Relaxed structures: Nb3TiC2Ge2

In Nb3TiC2Ge2, every Nb atom was replaced by Ta or W. Each began in the structure of Nb3TiC2Ge2, and the atoms and the lattice relaxed within its symmetry.

Nb3TiC2Ge2 (P3m1), relaxed in PBEsol (our DFT code):
{"group": "P3m1", "cell": {"a": 3.16, "c": 12.761}, "sites": [["C", "1c", "2/3", "1/3", 0.4091], ["C", "1c", "2/3", "1/3", 0.9141], ["Ge", "1a", 0, 0, 0.6603], ["Ge", "1b", "1/3", "2/3", 0.156], ["Nb", "1a", 0, 0, 0.3163], ["Nb", "1b", "1/3", "2/3", 0.5023], ["Nb", "1b", "1/3", "2/3", 0.8187], ["Ti", "1a", 0, 0, 0.0003]]}

Nb3TiC2Ge2 (P3m1), relaxed in LDA (GPAW):
{"group": "P3m1", "cell": {"a": 3.137, "c": 12.639}, "sites": [["C", "1c", "2/3", "1/3", 0.4091], ["C", "1c", "2/3", "1/3", 0.9139], ["Ge", "1a", 0, 0, 0.6603], ["Ge", "1b", "1/3", "2/3", 0.1559], ["Nb", "1a", 0, 0, 0.3162], ["Nb", "1b", "1/3", "2/3", 0.5023], ["Nb", "1b", "1/3", "2/3", 0.8187], ["Ti", "1a", 0, 0, 0.0007]]}

Nb3TiC2Ge2 (P3m1), relaxed in rMS-RPBEl (VASP):
{"group": "P3m1", "cell": {"a": 3.182, "c": 12.821}, "sites": [["C", "1c", "2/3", "1/3", 0.4094], ["C", "1c", "2/3", "1/3", 0.9134], ["Ge", "1a", 0, 0, 0.6599], ["Ge", "1b", "1/3", "2/3", 0.1568], ["Nb", "1a", 0, 0, 0.317], ["Nb", "1b", "1/3", "2/3", 0.5022], ["Nb", "1b", "1/3", "2/3", 0.8181], ["Ti", "1a", 0, 0, 0.0005]]}

Nb3TiC2Ge2 (P3m1), relaxed in r2SCAN+SOC (our DFT code):
{"group": "P3m1", "cell": {"a": 3.2, "c": 12.712}, "sites": [["C", "1c", "2/3", "1/3", 0.4093], ["C", "1c", "2/3", "1/3", 0.9137], ["Ge", "1a", 0, 0, 0.6602], ["Ge", "1b", "1/3", "2/3", 0.1563], ["Nb", "1a", 0, 0, 0.3164], ["Nb", "1b", "1/3", "2/3", 0.5029], ["Nb", "1b", "1/3", "2/3", 0.818], ["Ti", "1a", 0, 0, 0.0004]]}

Nb3TiC2Ge2 (P3m1), relaxed in HSE06 (our DFT code):
{"group": "P3m1", "cell": {"a": 3.176, "c": 12.724}, "sites": [["C", "1c", "2/3", "1/3", 0.4093], ["C", "1c", "2/3", "1/3", 0.9139], ["Ge", "1a", 0, 0, 0.6603], ["Ge", "1b", "1/3", "2/3", 0.1563], ["Nb", "1a", 0, 0, 0.3172], ["Nb", "1b", "1/3", "2/3", 0.5019], ["Nb", "1b", "1/3", "2/3", 0.8192], ["Ti", "1a", 0, 0, 0.9991]]}

Ta3TiC2Ge2 (P3m1), relaxed in PBEsol (our DFT code):
{"group": "P3m1", "cell": {"a": 3.16, "c": 12.675}, "sites": [["C", "1c", "2/3", "1/3", 0.4096], ["C", "1c", "2/3", "1/3", 0.9129], ["Ge", "1a", 0, 0, 0.6604], ["Ge", "1b", "1/3", "2/3", 0.156], ["Ta", "1a", 0, 0, 0.3166], ["Ta", "1b", "1/3", "2/3", 0.5029], ["Ta", "1b", "1/3", "2/3", 0.8185], ["Ti", "1a", 0, 0, 0.0004]]}

Ta3TiC2Ge2 (P3m1), relaxed in LDA (GPAW):
{"group": "P3m1", "cell": {"a": 3.139, "c": 12.57}, "sites": [["C", "1c", "2/3", "1/3", 0.4094], ["C", "1c", "2/3", "1/3", 0.9129], ["Ge", "1a", 0, 0, 0.6605], ["Ge", "1b", "1/3", "2/3", 0.1558], ["Ta", "1a", 0, 0, 0.3164], ["Ta", "1b", "1/3", "2/3", 0.5028], ["Ta", "1b", "1/3", "2/3", 0.8186], ["Ti", "1a", 0, 0, 0.0008]]}

Ta3TiC2Ge2 (P3m1), relaxed in rMS-RPBEl (VASP):
{"group": "P3m1", "cell": {"a": 3.177, "c": 12.746}, "sites": [["C", "1c", "2/3", "1/3", 0.4098], ["C", "1c", "2/3", "1/3", 0.9121], ["Ge", "1a", 0, 0, 0.6599], ["Ge", "1b", "1/3", "2/3", 0.1571], ["Ta", "1a", 0, 0, 0.3174], ["Ta", "1b", "1/3", "2/3", 0.5026], ["Ta", "1b", "1/3", "2/3", 0.8177], ["Ti", "1a", 0, 0, 0.0006]]}

Ta3TiC2Ge2 (P3m1), relaxed in r2SCAN+SOC (our DFT code):
{"group": "P3m1", "cell": {"a": 3.193, "c": 12.611}, "sites": [["C", "1c", "2/3", "1/3", 0.4099], ["C", "1c", "2/3", "1/3", 0.912], ["Ge", "1a", 0, 0, 0.6602], ["Ge", "1b", "1/3", "2/3", 0.1568], ["Ta", "1a", 0, 0, 0.317], ["Ta", "1b", "1/3", "2/3", 0.5035], ["Ta", "1b", "1/3", "2/3", 0.8173], ["Ti", "1a", 0, 0, 0.0005]]}

W3TiC2Ge2 (P3m1), relaxed in PBEsol (our DFT code):
{"group": "P3m1", "cell": {"a": 3.128, "c": 12.33}, "sites": [["C", "1c", "2/3", "1/3", 0.4097], ["C", "1c", "2/3", "1/3", 0.9097], ["Ge", "1a", 0, 0, 0.6596], ["Ge", "1b", "1/3", "2/3", 0.1613], ["Ti", "1a", 0, 0, 0.9995], ["W", "1a", 0, 0, 0.3183], ["W", "1b", "1/3", "2/3", 0.4994], ["W", "1b", "1/3", "2/3", 0.8196]]}

W3TiC2Ge2 (P3m1), relaxed in LDA (GPAW):
{"group": "P3m1", "cell": {"a": 3.108, "c": 12.229}, "sites": [["C", "1c", "2/3", "1/3", 0.4097], ["C", "1c", "2/3", "1/3", 0.9096], ["Ge", "1a", 0, 0, 0.6596], ["Ge", "1b", "1/3", "2/3", 0.1611], ["Ti", "1a", 0, 0, 0], ["W", "1a", 0, 0, 0.3182], ["W", "1b", "1/3", "2/3", 0.4992], ["W", "1b", "1/3", "2/3", 0.8198]]}

W3TiC2Ge2 (P3m1), relaxed in rMS-RPBEl (VASP):
{"group": "P3m1", "cell": {"a": 3.14, "c": 12.411}, "sites": [["C", "1c", "2/3", "1/3", 0.41], ["C", "1c", "2/3", "1/3", 0.9091], ["Ge", "1a", 0, 0, 0.6595], ["Ge", "1b", "1/3", "2/3", 0.1622], ["Ti", "1a", 0, 0, 0.9996], ["W", "1a", 0, 0, 0.3187], ["W", "1b", "1/3", "2/3", 0.4994], ["W", "1b", "1/3", "2/3", 0.8188]]}

W3TiC2Ge2 (P3m1), relaxed in r2SCAN+SOC (our DFT code):
{"group": "P3m1", "cell": {"a": 3.163, "c": 12.24}, "sites": [["C", "1c", "2/3", "1/3", 0.4103], ["C", "1c", "2/3", "1/3", 0.909], ["Ge", "1a", 0, 0, 0.6592], ["Ge", "1b", "1/3", "2/3", 0.1625], ["Ti", "1a", 0, 0, 0.9995], ["W", "1a", 0, 0, 0.3186], ["W", "1b", "1/3", "2/3", 0.4994], ["W", "1b", "1/3", "2/3", 0.8186]]}

W3TiC2Ge2 (P3m1), relaxed in HSE06 (our DFT code):
{"group": "P3m1", "cell": {"a": 3.151, "c": 12.202}, "sites": [["C", "1c", "2/3", "1/3", 0.4105], ["C", "1c", "2/3", "1/3", 0.9093], ["Ge", "1a", 0, 0, 0.6594], ["Ge", "1b", "1/3", "2/3", 0.1623], ["Ti", "1a", 0, 0, 0.9987], ["W", "1a", 0, 0, 0.3188], ["W", "1b", "1/3", "2/3", 0.4997], ["W", "1b", "1/3", "2/3", 0.8186]]}

W3TiC2Ge2 (P3m1), held on the lattice of Nb3TiC2Ge2, relaxed in r2SCAN (our DFT code):
{"group": "P3m1", "cell": {"a": 3.2, "c": 12.713}, "sites": [["C", "1c", "2/3", "1/3", 0.4111], ["C", "1c", "2/3", "1/3", 0.9068], ["Ge", "1a", 0, 0, 0.6587], ["Ge", "1b", "1/3", "2/3", 0.1658], ["Ti", "1a", 0, 0, 0.9955], ["W", "1a", 0, 0, 0.3219], ["W", "1b", "1/3", "2/3", 0.4977], ["W", "1b", "1/3", "2/3", 0.8197]]}

W3TiC2Ge2 (P3m1), held on the lattice of Nb3TiC2Ge2, relaxed in PBEsol (our DFT code):
{"group": "P3m1", "cell": {"a": 3.159, "c": 12.762}, "sites": [["C", "1c", "2/3", "1/3", 0.4103], ["C", "1c", "2/3", "1/3", 0.9081], ["Ge", "1a", 0, 0, 0.659], ["Ge", "1b", "1/3", "2/3", 0.164], ["Ti", "1a", 0, 0, 0.9963], ["W", "1a", 0, 0, 0.3211], ["W", "1b", "1/3", "2/3", 0.4976], ["W", "1b", "1/3", "2/3", 0.8208]]}

W3TiC2Ge2 (P3m1), held on the lattice of Nb3TiC2Ge2, relaxed in LDA (GPAW):
{"group": "P3m1", "cell": {"a": 3.137, "c": 12.638}, "sites": [["C", "1c", "2/3", "1/3", 0.4102], ["C", "1c", "2/3", "1/3", 0.908], ["Ge", "1a", 0, 0, 0.6591], ["Ge", "1b", "1/3", "2/3", 0.1636], ["Ti", "1a", 0, 0, 0.9971], ["W", "1a", 0, 0, 0.3208], ["W", "1b", "1/3", "2/3", 0.4976], ["W", "1b", "1/3", "2/3", 0.8208]]}

W3TiC2Ge2 (P3m1), held on the lattice of Nb3TiC2Ge2, relaxed in rMS-RPBEl (VASP):
{"group": "P3m1", "cell": {"a": 3.182, "c": 12.821}, "sites": [["C", "1c", "2/3", "1/3", 0.4104], ["C", "1c", "2/3", "1/3", 0.9071], ["Ge", "1a", 0, 0, 0.6589], ["Ge", "1b", "1/3", "2/3", 0.1658], ["Ti", "1a", 0, 0, 0.9964], ["W", "1a", 0, 0, 0.3216], ["W", "1b", "1/3", "2/3", 0.4971], ["W", "1b", "1/3", "2/3", 0.8199]]}

W3TiC2Ge2 (P3m1), held on the lattice of Nb3TiC2Ge2, relaxed in r2SCAN+SOC (our DFT code):
{"group": "P3m1", "cell": {"a": 3.2, "c": 12.712}, "sites": [["C", "1c", "2/3", "1/3", 0.411], ["C", "1c", "2/3", "1/3", 0.907], ["Ge", "1a", 0, 0, 0.6586], ["Ge", "1b", "1/3", "2/3", 0.1657], ["Ti", "1a", 0, 0, 0.9956], ["W", "1a", 0, 0, 0.3219], ["W", "1b", "1/3", "2/3", 0.4975], ["W", "1b", "1/3", "2/3", 0.8199]]}
